Computed properties of Ru4Zr3Ge (Im-3m)

Ru4Zr3Ge was modelled from RuSn (Pm-3m) by replacing Sn by Ge, then replacing 75% of the Ge by Zr in an ordered pattern.

How was it computed?
The DFT code relaxed the cell in r2SCAN, with the DFT code's soft PAW datasets, plane waves to 500 eV, Gaussian smearing of 0.1 eV. A copy was also relaxed with the hybrid HSE06, PBEsol and the machine-learned potential PET-OMat-S.

Computing times, on virtual CPUs of a shared AMD EPYC server
Method | k-points | One run
r2SCAN | 9×9×9 | 35 s on 1 CPU
PBEsol | 9×9×9 | 19 s on 1 CPU
r2SCAN+D3(BJ) | 9×9×9 | 23 s on 1 CPU
HSE06 | 9×9×9 | 28 s on 16 CPUs
HSEsol | 9×9×9 | 23 s on 16 CPUs
PET-OMat-S | n/a | under 1 s on 1 CPU
One run is the wall time to compute the 8-atom cell from scratch, at fixed geometry with those k-points, plus any analysis of its bands, orbitals and charges, which differs between methods.

HSE06 tends to make a metal's bands too wide and its moments too large, so a GGA is often nearer to measurement. The density of states is a broadened average over interpolated bands, and can be 20% or more from the value at the Fermi level itself.

What does the calculation predict?
Property | r2SCAN | HSE06 | PBEsol | PET-OMat-S
Formation energy (eV/atom) | −0.667 | −0.837 | −0.610 | −0.587
Volume per atom (Å³) | 16.22 | 16.02 | 15.89 | 16.48
Bulk modulus (GPa) | n/a | 211 | 209 | 188
Density of states within 0.4 eV of E_F (states/eV per atom) | 0.20 | 0.12 | 0.23 | n/a
Shear modulus (GPa) | n/a | 109 | 91 | 83
Debye temperature from elasticity (K) | n/a | 441 | 403 | 387

It has no band gap in r2SCAN, and the states at the Fermi level are mainly Ru d and Zr d. It has none in HSE06 or HSEsol either.

What is known of its stability?
At 0 K, r2SCAN finds no imaginary vibration at the zone centre. Its r2SCAN energy of mixing from RuGe and RuZr in the Pm-3m structure is −67 meV/atom.

Where are the atoms?
{"space_group": "Im-3m (No. 229)", "abc_angstrom": [6.379, 6.379, 6.379], "angles": [90, 90, 90], "sites": [["Ru", "8c", 0.25, 0.25, 0.25], ["Zr", "6b", 0, 0, 0.5], ["Ge", "2a", 0, 0, 0]]}